Relaxed structures: C16H4Br4N4

Biaxial strain was applied to C16H4Br4N4 in the (100) plane. Positive strain is tensile. The atoms and the rest of the lattice relaxed, so that the only stress is the imposed one.

C16H4Br4N4 (P-1), relaxed in r2SCAN+D4 (our DFT code):
{"group": "P-1", "cell": {"a": 5.988, "b": 6.041, "c": 11.043, "alpha": 81.98, "beta": 74.75, "gamma": 83.02}, "sites": [["Br", "2i", 0.1761, 0.6325, 0.2165], ["Br", "2i", 0.2878, 0.2756, 0.9649], ["C", "2i", 0.2499, 0.9653, 0.3499], ["C", "2i", 0.3059, 0.9524, 0.7996], ["C", "2i", 0.3508, 0.8466, 0.2486], ["C", "2i", 0.3677, 0.128, 0.3799], ["C", "2i", 0.3809, 0.3895, 0.4989], ["C", "2i", 0.39, 0.5665, 0.5787], ["C", "2i", 0.4044, 0.8287, 0.6972], ["C", "2i", 0.4253, 0.1128, 0.8266], ["H", "2i", 0.0782, 0.9316, 0.4072], ["H", "2i", 0.135, 0.918, 0.8574], ["N", "2i", 0.2564, 0.2407, 0.4829], ["N", "2i", 0.2773, 0.6691, 0.6751]]}

C16H4Br4N4 (P-1), +1.2% biaxial strain in the (100) plane, relaxed in HSE06+D3 (VASP):
{"group": "P-1", "cell": {"a": 5.981, "b": 6.156, "c": 11.429, "alpha": 93.17, "beta": 104.52, "gamma": 96.2}, "sites": [["Br", "2i", 0.2407, 0.7428, 0.9583], ["Br", "2i", 0.4059, 0.3602, 0.2186], ["C", "2i", 0.0329, 0.5639, 0.4228], ["C", "2i", 0.0976, 0.1787, 0.6944], ["C", "2i", 0.0992, 0.0588, 0.7952], ["C", "2i", 0.1203, 0.3899, 0.5019], ["C", "2i", 0.2441, 0.8997, 0.8228], ["C", "2i", 0.2497, 0.1329, 0.6196], ["C", "2i", 0.3936, 0.8552, 0.7492], ["C", "2i", 0.3955, 0.9703, 0.6497], ["H", "2i", 0.0159, 0.9053, 0.1488], ["H", "2i", 0.4896, 0.0662, 0.4065], ["N", "2i", 0.0508, 0.6631, 0.3285], ["N", "2i", 0.26, 0.2424, 0.5186]]}

C16H4Br4N4 (P-1), +1.2% biaxial strain in the (100) plane, relaxed in rVV10 (our DFT code):
{"group": "P-1", "cell": {"a": 5.869, "b": 6.091, "c": 11.127, "alpha": 94.38, "beta": 105.17, "gamma": 97.8}, "sites": [["Br", "2i", 0.2445, 0.7294, 0.9675], ["Br", "2i", 0.3929, 0.3671, 0.2178], ["C", "2i", 0.033, 0.564, 0.4205], ["C", "2i", 0.0996, 0.1764, 0.6993], ["C", "2i", 0.1016, 0.0547, 0.8024], ["C", "2i", 0.1215, 0.3898, 0.5008], ["C", "2i", 0.2484, 0.894, 0.8285], ["C", "2i", 0.2537, 0.1309, 0.6209], ["C", "2i", 0.3997, 0.8511, 0.7521], ["C", "2i", 0.402, 0.9682, 0.6504], ["H", "2i", 0.0136, 0.9094, 0.1386], ["H", "2i", 0.4816, 0.068, 0.408], ["N", "2i", 0.0512, 0.664, 0.3228], ["N", "2i", 0.2636, 0.2411, 0.5167]]}

C16H4Br4N4 (P-1), +1.2% biaxial strain in the (100) plane, relaxed in r2SCAN+D3(BJ) (our DFT code):
{"group": "P-1", "cell": {"a": 5.909, "b": 6.107, "c": 11.153, "alpha": 81.82, "beta": 74.94, "gamma": 82.45}, "sites": [["Br", "2i", 0.1818, 0.6381, 0.2188], ["Br", "2i", 0.2813, 0.2645, 0.9625], ["C", "2i", 0.2516, 0.9695, 0.3511], ["C", "2i", 0.3019, 0.9454, 0.7981], ["C", "2i", 0.3541, 0.8527, 0.2504], ["C", "2i", 0.3688, 0.1316, 0.3807], ["C", "2i", 0.3806, 0.3901, 0.499], ["C", "2i", 0.3889, 0.5649, 0.5783], ["C", "2i", 0.4018, 0.8239, 0.6962], ["C", "2i", 0.4209, 0.1048, 0.8247], ["H", "2i", 0.079, 0.9346, 0.4082], ["H", "2i", 0.1301, 0.9102, 0.8557], ["N", "2i", 0.2562, 0.2423, 0.4831], ["N", "2i", 0.2749, 0.6655, 0.6742]]}

C16H4Br4N4 (P-1), +1.2% biaxial strain in the (100) plane, relaxed in r2SCAN+D4 (our DFT code):
{"group": "P-1", "cell": {"a": 5.913, "b": 6.107, "c": 11.2, "alpha": 82.04, "beta": 74.84, "gamma": 82.53}, "sites": [["Br", "2i", 0.1824, 0.6374, 0.2195], ["Br", "2i", 0.2816, 0.2639, 0.9619], ["C", "2i", 0.2521, 0.9691, 0.3515], ["C", "2i", 0.3022, 0.9452, 0.7976], ["C", "2i", 0.3544, 0.8524, 0.2509], ["C", "2i", 0.369, 0.1313, 0.3809], ["C", "2i", 0.3807, 0.3899, 0.499], ["C", "2i", 0.389, 0.5648, 0.5783], ["C", "2i", 0.402, 0.8238, 0.6959], ["C", "2i", 0.421, 0.1047, 0.8243], ["H", "2i", 0.0798, 0.9338, 0.4086], ["H", "2i", 0.1305, 0.9098, 0.8552], ["N", "2i", 0.2566, 0.2419, 0.4832], ["N", "2i", 0.2752, 0.6651, 0.6741]]}

C16H4Br4N4 (P-1), +2.4% biaxial strain in the (100) plane, relaxed in HSE06+D3 (VASP):
{"group": "P-1", "cell": {"a": 5.906, "b": 6.228, "c": 11.56, "alpha": 93.1, "beta": 104.09, "gamma": 96.49}, "sites": [["Br", "2i", 0.2326, 0.7539, 0.9544], ["Br", "2i", 0.4136, 0.3549, 0.222], ["C", "2i", 0.0344, 0.5623, 0.4235], ["C", "2i", 0.0941, 0.0662, 0.7928], ["C", "2i", 0.0942, 0.1836, 0.6928], ["C", "2i", 0.1204, 0.3902, 0.5019], ["C", "2i", 0.2382, 0.9076, 0.8199], ["C", "2i", 0.2476, 0.1362, 0.6185], ["C", "2i", 0.3883, 0.8609, 0.7466], ["C", "2i", 0.3923, 0.974, 0.6481], ["H", "2i", 0.0215, 0.8965, 0.1515], ["H", "2i", 0.492, 0.0637, 0.4078], ["N", "2i", 0.054, 0.6592, 0.3299], ["N", "2i", 0.2598, 0.2435, 0.5184]]}

C16H4Br4N4 (P-1), +2.4% biaxial strain in the (100) plane, relaxed in rVV10 (our DFT code):
{"group": "P-1", "cell": {"a": 5.803, "b": 6.163, "c": 11.248, "alpha": 94.3, "beta": 104.71, "gamma": 98.14}, "sites": [["Br", "2i", 0.2372, 0.7408, 0.964], ["Br", "2i", 0.4011, 0.362, 0.2211], ["C", "2i", 0.0343, 0.5625, 0.4211], ["C", "2i", 0.0963, 0.1808, 0.6976], ["C", "2i", 0.0969, 0.0614, 0.7999], ["C", "2i", 0.1213, 0.3901, 0.5007], ["C", "2i", 0.2428, 0.9016, 0.8256], ["C", "2i", 0.2513, 0.1338, 0.6195], ["C", "2i", 0.3944, 0.8564, 0.7493], ["C", "2i", 0.3984, 0.9715, 0.6484], ["H", "2i", 0.0188, 0.9018, 0.1413], ["H", "2i", 0.4848, 0.0661, 0.4098], ["N", "2i", 0.054, 0.6605, 0.3242], ["N", "2i", 0.2629, 0.2421, 0.5162]]}

C16H4Br4N4 (P-1), +2.4% biaxial strain in the (100) plane, relaxed in r2SCAN+D3(BJ) (our DFT code):
{"group": "P-1", "cell": {"a": 5.841, "b": 6.179, "c": 11.287, "alpha": 81.83, "beta": 75.2, "gamma": 82.17}, "sites": [["Br", "2i", 0.1865, 0.6431, 0.2222], ["Br", "2i", 0.2771, 0.2531, 0.9587], ["C", "2i", 0.2532, 0.9732, 0.3528], ["C", "2i", 0.2991, 0.9387, 0.7954], ["C", "2i", 0.3568, 0.8583, 0.2531], ["C", "2i", 0.3698, 0.1348, 0.3819], ["C", "2i", 0.3804, 0.3906, 0.4989], ["C", "2i", 0.3879, 0.5636, 0.5776], ["C", "2i", 0.3998, 0.8196, 0.6943], ["C", "2i", 0.4178, 0.0972, 0.8218], ["H", "2i", 0.0801, 0.937, 0.4095], ["H", "2i", 0.1267, 0.9026, 0.8527], ["N", "2i", 0.256, 0.2438, 0.4832], ["N", "2i", 0.2728, 0.6623, 0.6725]]}

C16H4Br4N4 (P-1), +2.4% biaxial strain in the (100) plane, relaxed in r2SCAN+D4 (our DFT code):
{"group": "P-1", "cell": {"a": 5.855, "b": 6.179, "c": 11.334, "alpha": 82.05, "beta": 75.11, "gamma": 82.35}, "sites": [["Br", "2i", 0.1862, 0.6423, 0.2233], ["Br", "2i", 0.2787, 0.2528, 0.9578], ["C", "2i", 0.2537, 0.9721, 0.3536], ["C", "2i", 0.3004, 0.9385, 0.7948], ["C", "2i", 0.3566, 0.8576, 0.2539], ["C", "2i", 0.3701, 0.134, 0.3825], ["C", "2i", 0.3808, 0.39, 0.4992], ["C", "2i", 0.3884, 0.5633, 0.5775], ["C", "2i", 0.4006, 0.8197, 0.6938], ["C", "2i", 0.4188, 0.0974, 0.821], ["H", "2i", 0.0813, 0.9354, 0.4104], ["H", "2i", 0.1286, 0.902, 0.8521], ["N", "2i", 0.2569, 0.2426, 0.4837], ["N", "2i", 0.2739, 0.6618, 0.6724]]}

C16H4Br4N4 (P-1), +3.6% biaxial strain in the (100) plane, relaxed in HSE06+D3 (VASP):
{"group": "P-1", "cell": {"a": 5.861, "b": 6.301, "c": 11.679, "alpha": 93.15, "beta": 103.64, "gamma": 96.54}, "sites": [["Br", "2i", 0.2246, 0.7638, 0.9499], ["Br", "2i", 0.4214, 0.3497, 0.2259], ["C", "2i", 0.0356, 0.5608, 0.4242], ["C", "2i", 0.0889, 0.0722, 0.7899], ["C", "2i", 0.0905, 0.1876, 0.6907], ["C", "2i", 0.1199, 0.3903, 0.5016], ["C", "2i", 0.2321, 0.9144, 0.8165], ["C", "2i", 0.2447, 0.1387, 0.6169], ["C", "2i", 0.3826, 0.8659, 0.7435], ["C", "2i", 0.3883, 0.9771, 0.6459], ["H", "2i", 0.0276, 0.8896, 0.1549], ["H", "2i", 0.4957, 0.0619, 0.4097], ["N", "2i", 0.0568, 0.6558, 0.3314], ["N", "2i", 0.2584, 0.2439, 0.5177]]}

C16H4Br4N4 (P-1), +3.6% biaxial strain in the (100) plane, relaxed in rVV10 (our DFT code):
{"group": "P-1", "cell": {"a": 5.747, "b": 6.235, "c": 11.364, "alpha": 94.3, "beta": 104.22, "gamma": 98.31}, "sites": [["Br", "2i", 0.2274, 0.7506, 0.9596], ["Br", "2i", 0.4104, 0.3578, 0.2249], ["C", "2i", 0.0365, 0.5616, 0.422], ["C", "2i", 0.0896, 0.0665, 0.7966], ["C", "2i", 0.0911, 0.1839, 0.6952], ["C", "2i", 0.1213, 0.3904, 0.5006], ["C", "2i", 0.2352, 0.9078, 0.8221], ["C", "2i", 0.2479, 0.136, 0.6179], ["C", "2i", 0.3876, 0.861, 0.7461], ["C", "2i", 0.3938, 0.9742, 0.6462], ["H", "2i", 0.0275, 0.8962, 0.1452], ["H", "2i", 0.4885, 0.0647, 0.4115], ["N", "2i", 0.0587, 0.6583, 0.3263], ["N", "2i", 0.2622, 0.2429, 0.5158]]}

C16H4Br4N4 (P-1), +3.6% biaxial strain in the (100) plane, relaxed in r2SCAN+D3(BJ) (our DFT code):
{"group": "P-1", "cell": {"a": 5.792, "b": 6.251, "c": 11.42, "alpha": 81.83, "beta": 75.32, "gamma": 82.14}, "sites": [["Br", "2i", 0.1909, 0.6477, 0.2263], ["Br", "2i", 0.2729, 0.2428, 0.9544], ["C", "2i", 0.2553, 0.976, 0.355], ["C", "2i", 0.2962, 0.9326, 0.7924], ["C", "2i", 0.3598, 0.8631, 0.2562], ["C", "2i", 0.3712, 0.1372, 0.3835], ["C", "2i", 0.3805, 0.3907, 0.4992], ["C", "2i", 0.3871, 0.5621, 0.5768], ["C", "2i", 0.3977, 0.8157, 0.6922], ["C", "2i", 0.4146, 0.0904, 0.8184], ["H", "2i", 0.082, 0.9383, 0.4114], ["H", "2i", 0.1233, 0.8957, 0.8493], ["N", "2i", 0.2565, 0.2442, 0.4838], ["N", "2i", 0.271, 0.659, 0.6708]]}

C16H4Br4N4 (P-1), +3.6% biaxial strain in the (100) plane, relaxed in r2SCAN+D4 (our DFT code):
{"group": "P-1", "cell": {"a": 5.794, "b": 6.251, "c": 11.462, "alpha": 94.01, "beta": 104.57, "gamma": 97.79}, "sites": [["Br", "2i", 0.2274, 0.7575, 0.9535], ["Br", "2i", 0.4179, 0.353, 0.2271], ["C", "2i", 0.0361, 0.5621, 0.4234], ["C", "2i", 0.0887, 0.0674, 0.7918], ["C", "2i", 0.0899, 0.1843, 0.6918], ["C", "2i", 0.1203, 0.3905, 0.5009], ["C", "2i", 0.233, 0.9096, 0.8177], ["C", "2i", 0.245, 0.1369, 0.6163], ["C", "2i", 0.3836, 0.8627, 0.7432], ["C", "2i", 0.3891, 0.9755, 0.6446], ["H", "2i", 0.0272, 0.8955, 0.1515], ["H", "2i", 0.4942, 0.0624, 0.4117], ["N", "2i", 0.058, 0.6588, 0.3295], ["N", "2i", 0.2595, 0.2439, 0.5162]]}

C16H4Br4N4 (P-1), +3.6% biaxial strain in the (100) plane, other dimensions held, relaxed in HSE06+D3 (VASP):
{"group": "P-1", "cell": {"a": 6.056, "b": 6.302, "c": 11.621, "alpha": 93.25, "beta": 103.67, "gamma": 96.14}, "sites": [["Br", "2i", 0.2281, 0.7621, 0.9502], ["Br", "2i", 0.4221, 0.3436, 0.2247], ["C", "2i", 0.0331, 0.5616, 0.4239], ["C", "2i", 0.0932, 0.0705, 0.7902], ["C", "2i", 0.0932, 0.187, 0.691], ["C", "2i", 0.118, 0.3914, 0.5013], ["C", "2i", 0.2346, 0.914, 0.8168], ["C", "2i", 0.2434, 0.1404, 0.6168], ["C", "2i", 0.3824, 0.8685, 0.7438], ["C", "2i", 0.3858, 0.9805, 0.6459], ["H", "2i", 0.0207, 0.8934, 0.1544], ["H", "2i", 0.4998, 0.944, 0.5904], ["N", "2i", 0.0519, 0.6575, 0.3308], ["N", "2i", 0.2547, 0.2464, 0.5172]]}

C16H4Br4N4 (P-1), +3.6% biaxial strain in the (100) plane, other dimensions held, relaxed in rVV10 (our DFT code):
{"group": "P-1", "cell": {"a": 5.958, "b": 6.236, "c": 11.309, "alpha": 94.6, "beta": 104.34, "gamma": 97.5}, "sites": [["Br", "2i", 0.2308, 0.7502, 0.9599], ["Br", "2i", 0.4092, 0.3511, 0.2226], ["C", "2i", 0.0336, 0.5618, 0.4217], ["C", "2i", 0.0945, 0.0657, 0.7968], ["C", "2i", 0.0945, 0.184, 0.6955], ["C", "2i", 0.1193, 0.3911, 0.5004], ["C", "2i", 0.2382, 0.908, 0.8224], ["C", "2i", 0.2473, 0.1376, 0.618], ["C", "2i", 0.3883, 0.8638, 0.747], ["C", "2i", 0.3921, 0.9773, 0.6467], ["H", "2i", 0.0203, 0.8987, 0.1452], ["H", "2i", 0.4922, 0.0592, 0.4107], ["N", "2i", 0.0531, 0.659, 0.3258], ["N", "2i", 0.2585, 0.2447, 0.5155]]}

C16H4Br4N4 (P-1), +3.6% biaxial strain in the (100) plane, other dimensions held, relaxed in r2SCAN+D3(BJ) (our DFT code):
{"group": "P-1", "cell": {"a": 5.994, "b": 6.252, "c": 11.362, "alpha": 94.33, "beta": 104.74, "gamma": 97.34}, "sites": [["Br", "2i", 0.2294, 0.7559, 0.9549], ["Br", "2i", 0.4184, 0.3464, 0.2244], ["C", "2i", 0.0335, 0.5627, 0.4228], ["C", "2i", 0.0922, 0.1837, 0.6924], ["C", "2i", 0.0924, 0.0658, 0.7927], ["C", "2i", 0.1179, 0.3913, 0.5005], ["C", "2i", 0.2347, 0.9092, 0.8187], ["C", "2i", 0.2431, 0.1381, 0.6162], ["C", "2i", 0.3828, 0.8652, 0.7442], ["C", "2i", 0.386, 0.9783, 0.645], ["H", "2i", 0.021, 0.8991, 0.1504], ["H", "2i", 0.4994, 0.0572, 0.4114], ["N", "2i", 0.0532, 0.6603, 0.3286], ["N", "2i", 0.2548, 0.2456, 0.5155]]}

C16H4Br4N4 (P-1), +3.6% biaxial strain in the (100) plane, other dimensions held, relaxed in r2SCAN+D4 (our DFT code):
{"group": "P-1", "cell": {"a": 6.001, "b": 6.252, "c": 11.404, "alpha": 94.15, "beta": 104.64, "gamma": 97.28}, "sites": [["Br", "2i", 0.2279, 0.7554, 0.9537], ["Br", "2i", 0.4202, 0.3472, 0.2251], ["C", "2i", 0.0338, 0.5629, 0.4231], ["C", "2i", 0.0912, 0.0651, 0.7917], ["C", "2i", 0.0915, 0.1832, 0.6918], ["C", "2i", 0.1178, 0.3912, 0.5006], ["C", "2i", 0.2335, 0.9086, 0.8178], ["C", "2i", 0.2423, 0.1378, 0.616], ["C", "2i", 0.3815, 0.8646, 0.7437], ["C", "2i", 0.385, 0.9778, 0.6447], ["H", "2i", 0.0223, 0.8998, 0.1517], ["H", "2i", 0.4996, 0.9424, 0.5886], ["N", "2i", 0.0538, 0.6606, 0.3292], ["N", "2i", 0.2545, 0.2454, 0.5155]]}
